Monoclinic C6H9TlF3NO from first principles

C6H9TlF3NO was modelled from C6H9BF3NO (P21/c) by replacing B by Tl.

How was it computed?
We optimised the atoms and lattice with plane-wave r2SCAN+D3(BJ) in our DFT code, keeping the symmetry. For comparison we relaxed it with the hybrid HSE06+D3(BJ) (our DFT code).

Computing times, on virtual CPUs of a shared AMD EPYC server
Method | k-points | One run
r2SCAN+D3(BJ) (our DFT code) | 3×3×2 | 2.2 min on 2 CPUs
r2SCAN+D4 (VASP) | 3×3×2 | not given
RS-DDH (VASP) | 2×2×1 | not given
HSE06+D3(BJ) (our DFT code) | 2×2×2 | 82 s on 4 CPUs
One run is the wall time to compute the 84-atom cell from scratch, at fixed geometry with those k-points, plus any analysis of its bands, orbitals and charges, which differs between methods. One run of RS-DDH (VASP) leaves out the run for its permittivity. Semilocal runs correct the energies, forces and stresses of HSE06+D3(BJ) (our DFT code) for a coarse k-mesh, and a single run's time leaves them out.

An atom moved by 1.5 Å as the cell relaxed, so its bonds may not be those that it was built with. The cell's proportions changed by 26% as it relaxed. Spin-orbit coupling is left out of the properties listed below, though the crystal holds Tl. The formation energy's elemental references include diamond-cubic C. HSE06+D3(BJ) (our DFT code): In tests on layered crystals, this functional made a layer's own lattice about 1% too small, and put the layers about 3% too close. The HSE06+D3(BJ) k-mesh is coarse, which can put its gap about 0.05 eV off.

Where are the atoms?
data_C6H9TlF3NO
_symmetry_space_group_name_H-M 'P21/c'
_symmetry_Int_Tables_number 14
_cell_length_a 7.944
_cell_length_b 8.46
_cell_length_c 12.215
_cell_angle_alpha 90
_cell_angle_beta 92.53
_cell_angle_gamma 90
loop_
_atom_site_label
_atom_site_fract_x
_atom_site_fract_y
_atom_site_fract_z
H1 0.5763 0.1588 0.1438
H2 0.4492 0.063 0.2972
H3 0.2255 0.2359 0.3722
H4 0.9197 0.3782 0.0125
H5 0.8186 0.4456 0.131
H6 0.8745 0.2479 0.1217
H7 0.2883 0.5512 0.1164
H8 0.1285 0.3705 0.2186
H9 0.0748 0.5476 0.2306
Tl1 0.2014 0.0481 0.0847
C1 0.3855 0.1977 0.0134
C2 0.5422 0.2165 0.0669
C3 0.4696 0.1317 0.3719
C4 0.6613 0.3141 0.0208
C5 0.3465 0.2249 0.4154
C6 0.8289 0.3479 0.0732
N1 0.3803 0.6151 0.0752
O1 0.1649 0.4789 0.2061
F1 0.0849 0.164 0.223
F2 0.6533 0.4035 0.3002
F3 0.004 0.8855 0.0776

What does the calculation predict?
Method | Band gap (eV) | Formation energy (eV/atom) | Volume per atom (Å³) | Bulk modulus (GPa)
r2SCAN+D3(BJ) | 3.94 | −0.593 | 9.76 | 13
HSE06+D3(BJ) | 4.91 | −0.555 | 10.05 | n/a

In r2SCAN+D3(BJ) the gap is nearly direct; the valence edge is mainly C p and F p. The hybrid RS-DDH in the program VASP disagrees on the band gap, giving 6.28 eV. The machine-learned potential SevenNet-l3i5+D3(BJ) has no result, as it relaxes the crystal to another structure.

What is known of its stability?
At 0 K, rVV10 in our DFT code finds no imaginary vibration at the zone centre.